Relaxed structures: InSe

Biaxial strain was applied to InSe in the (0001) plane. Positive strain is tensile. The atoms and the rest of the lattice relaxed, so that the only stress is the imposed one.

InSe (P63/mmc), relaxed in r2SCAN+D4 (VASP):
{"group": "P6_3/mmc", "cell": {"a": 4.027, "c": 17.066}, "sites": [["In", "4f", "1/3", "2/3", 0.1683], ["Se", "4f", "1/3", "2/3", 0.5942]]}

InSe (P63/mmc), -2% biaxial strain in the (0001) plane, relaxed in r2SCAN+D3(BJ) (VASP):
{"group": "P6_3/mmc", "cell": {"a": 3.941, "c": 17.177}, "sites": [["In", "4f", "1/3", "2/3", 0.169], ["Se", "4f", "1/3", "2/3", 0.5927]]}

InSe (P63/mmc), -2% biaxial strain in the (0001) plane, relaxed in rev-vdW-DF2 (VASP):
{"group": "P6_3/mmc", "cell": {"a": 3.971, "c": 17.13}, "sites": [["In", "4f", "1/3", "2/3", 0.1683], ["Se", "4f", "1/3", "2/3", 0.5903]]}

InSe (P63/mmc), -2% biaxial strain in the (0001) plane, relaxed in r2SCAN+D4 (VASP):
{"group": "P6_3/mmc", "cell": {"a": 3.946, "c": 17.286}, "sites": [["In", "4f", "1/3", "2/3", 0.1694], ["Se", "4f", "1/3", "2/3", 0.5937]]}

InSe (P63/mmc), -1% biaxial strain in the (0001) plane, relaxed in r2SCAN+D3(BJ) (VASP):
{"group": "P6_3/mmc", "cell": {"a": 3.981, "c": 17.073}, "sites": [["In", "4f", "1/3", "2/3", 0.1685], ["Se", "4f", "1/3", "2/3", 0.593]]}

InSe (P63/mmc), -1% biaxial strain in the (0001) plane, relaxed in rev-vdW-DF2 (VASP):
{"group": "P6_3/mmc", "cell": {"a": 4.012, "c": 17.026}, "sites": [["In", "4f", "1/3", "2/3", 0.1677], ["Se", "4f", "1/3", "2/3", 0.5905]]}

InSe (P63/mmc), -1% biaxial strain in the (0001) plane, relaxed in r2SCAN+D4 (VASP):
{"group": "P6_3/mmc", "cell": {"a": 3.987, "c": 17.177}, "sites": [["In", "4f", "1/3", "2/3", 0.1689], ["Se", "4f", "1/3", "2/3", 0.5939]]}

InSe (P63/mmc), +1% biaxial strain in the (0001) plane, relaxed in r2SCAN+D3(BJ) (VASP):
{"group": "P6_3/mmc", "cell": {"a": 4.061, "c": 16.84}, "sites": [["In", "4f", "1/3", "2/3", 0.1672], ["Se", "4f", "1/3", "2/3", 0.5934]]}

InSe (P63/mmc), +1% biaxial strain in the (0001) plane, relaxed in rev-vdW-DF2 (VASP):
{"group": "P6_3/mmc", "cell": {"a": 4.093, "c": 16.804}, "sites": [["In", "4f", "1/3", "2/3", 0.1664], ["Se", "4f", "1/3", "2/3", 0.5909]]}

InSe (P63/mmc), +1% biaxial strain in the (0001) plane, relaxed in r2SCAN+D4 (VASP):
{"group": "P6_3/mmc", "cell": {"a": 4.067, "c": 16.929}, "sites": [["In", "4f", "1/3", "2/3", 0.1675], ["Se", "4f", "1/3", "2/3", 0.5942]]}

InSe (P63/mmc), +2% biaxial strain in the (0001) plane, relaxed in r2SCAN+D3(BJ) (VASP):
{"group": "P6_3/mmc", "cell": {"a": 4.101, "c": 16.727}, "sites": [["In", "4f", "1/3", "2/3", 0.1666], ["Se", "4f", "1/3", "2/3", 0.5937]]}

InSe (P63/mmc), +2% biaxial strain in the (0001) plane, relaxed in rev-vdW-DF2 (VASP):
{"group": "P6_3/mmc", "cell": {"a": 4.133, "c": 16.66}, "sites": [["In", "4f", "1/3", "2/3", 0.1656], ["Se", "4f", "1/3", "2/3", 0.5909]]}

InSe (P63/mmc), +2% biaxial strain in the (0001) plane, other dimensions held, relaxed in r2SCAN+D3(BJ) (VASP):
{"group": "P6_3/mmc", "cell": {"a": 4.101, "c": 16.959}, "sites": [["In", "4f", "1/3", "2/3", 0.1675], ["Se", "4f", "1/3", "2/3", 0.5953]]}

InSe (P63/mmc), +2% biaxial strain in the (0001) plane, other dimensions held, relaxed in rev-vdW-DF2 (VASP):
{"group": "P6_3/mmc", "cell": {"a": 4.133, "c": 16.92}, "sites": [["In", "4f", "1/3", "2/3", 0.1667], ["Se", "4f", "1/3", "2/3", 0.5928]]}
